Computed properties of Ta2WNb2 (I4mm)

Ta2WNb2 was modelled from Ta2WMo2 (I4mm; itself made from Mo by substitution) by replacing Mo by Nb.

Method
The geometry is from r2SCAN (our DFT code, 500 eV cutoff) under symmetry constraints. Values from PBEsol (our DFT code) follow a separate relaxation.

Computing times, on virtual CPUs of a shared Intel Xeon server
Method | k-points | One run
r2SCAN (our DFT code) | 11×11×11 | 2.1 min on 1 CPU
PBEsol (our DFT code) | 11×11×11 | 94 s on 1 CPU
mBEEF (VASP) | 11×11×11 | not given
r2SCAN+SOC (our DFT code) | 11×11×11 | 3.1 min on 1 CPU
HSE06 (our DFT code) | 9×9×9 | 73 s on 8 CPUs
One run is the wall time to compute the 5-atom cell from scratch, at fixed geometry with those k-points, plus any analysis of its bands, orbitals and charges, which differs between methods.

The plasma energy is the unscreened one, from the bands' slopes on the Fermi surface, which was sampled on a fine grid of its own, and not on the k-mesh. It is not the plasmon's energy, which is shifted by transitions between bands. Among metals that have been measured, Drude fits to optical data mostly come within 10% of such values for simple and noble metals. They are up to about 40% lower for transition metals and their compounds, and lower still for strongly correlated ones. The mean over directions is a root mean square. Spin-orbit coupling can matter with Ta and W: in tests on metals with 5d elements, it lowered the plasma energy by 5% typically and 17% at most. The resistivity is only the part that phonons cause in a perfect, ordered crystal, by the Boltzmann equation with harmonic phonons and no thermal expansion. In tests, half of 74 compounds measured 1.1 to 2 times r2SCAN's value, or 1.2 to 2.1 times PBEsol's, in part from their defects. A quarter measured more, carbides often several times as much, and a few about a third less than was computed. Spin-orbit coupling is left out, and can matter with Ta or W: in tests with Ta, W, Re, Ir and Pt, leaving it out put the resistivity 4 to 36% low. The mean over directions is the inverse of the mean conductivity, and is near a polycrystal's value.

Structure
The crystal is tetragonal (I4mm). Its primitive cell in fractional coordinates:
a, b, c = 3.263, 3.263, 8.55 Å; α, β, γ = 101°, 79°, 90°
Nb 0.9961 0.0039 0.0079
Nb 0.2005 0.7995 0.5991
Ta 0.5996 0.4004 0.8009
Ta 0.8037 0.1963 0.3927
W 0.4002 0.5998 0.1995

Properties
Method | Formation energy (eV/atom) | Volume per atom (Å³) | Resistivity from phonons at 300 K (mean over directions), in μΩ cm | Drude plasma energy (mean over directions), in eV
r2SCAN | −0.021 | 17.53 | 14.6 | 7.89
PBEsol | −0.028 | 17.13 | 12.7 | 7.85

It has no band gap in r2SCAN, and the states at the Fermi level are mainly Nb d and Ta d. It has none in HSE06 either.

Stability
At 0 K, r2SCAN finds no imaginary vibration in a supercell of 320 atoms.